Computed properties of BaGa3Cd (I4mm)

This crystal was modelled from BaGa3Al (I4mm) by replacing Al by Cd.

Structure relaxed by r2SCAN in a DFT program. Relaxed separately: PBEsol, the machine-learned potential PET-OMAD-S and the hybrid HISS.

Computing times, on virtual CPUs of a shared Intel Xeon server
Method | k-points | One run
r2SCAN | 8×8×8 | 4.3 min on 1 CPU
PBEsol | 8×8×8 | 2.2 min on 1 CPU
HISS | 7×7×7 | 2.6 min on 4 CPUs
HSE06 | 7×7×7 | 2.7 min on 4 CPUs
PET-OMAD-S | n/a | 1 s on 1 CPU
One run is the wall time to compute the 5-atom cell from scratch, at fixed geometry with those k-points, plus any analysis of its bands, orbitals and charges, which differs between methods.

HISS tends to make a metal's bands too wide and its moments too large, so a GGA is often nearer to measurement. HISS is a doubly range-separated hybrid on PBE, with exact exchange only at middle range. The density of states is a broadened average over interpolated bands, and can be 20% or more from the value at the Fermi level itself.

The crystal is tetragonal (I4mm). Its primitive cell in POSCAR format:
BaGa3Cd
1.0
-4.6058 0 0
0 4.6058 0
2.3029 -2.3029 -5.6671
Cd Ga Ba
1 3 1
Direct
0.3796 0.3796 0.7591
0.6227 0.6227 0.2455
0.7438 0.2438 0.4876
0.2438 0.7438 0.4876
0.9995 0.9995 0.999

Property | r2SCAN | PBEsol | PET-OMAD-S | HISS
Formation energy (eV/atom) | −0.422 | −0.402 | −0.390 | n/a
Volume per atom (Å³) | 24.04 | 23.27 | 23.20 | 23.92
Bulk modulus (GPa) | n/a | n/a | 45 | n/a
Density of states at E_F (states/eV per atom) | 0.41 | 0.43 | n/a | 0.31
Highest phonon at Γ (cm⁻¹) | 171 | 176 | 165 | n/a

It has no band gap in r2SCAN, and the states at the Fermi level are mainly Ga p. It has none in HISS or HSE06 either.

At 0 K, r2SCAN finds no imaginary vibration at the zone centre, though PET-OMAD-S finds it unstable, with imaginary vibration in a supercell of 40 atoms (down to 31i cm⁻¹).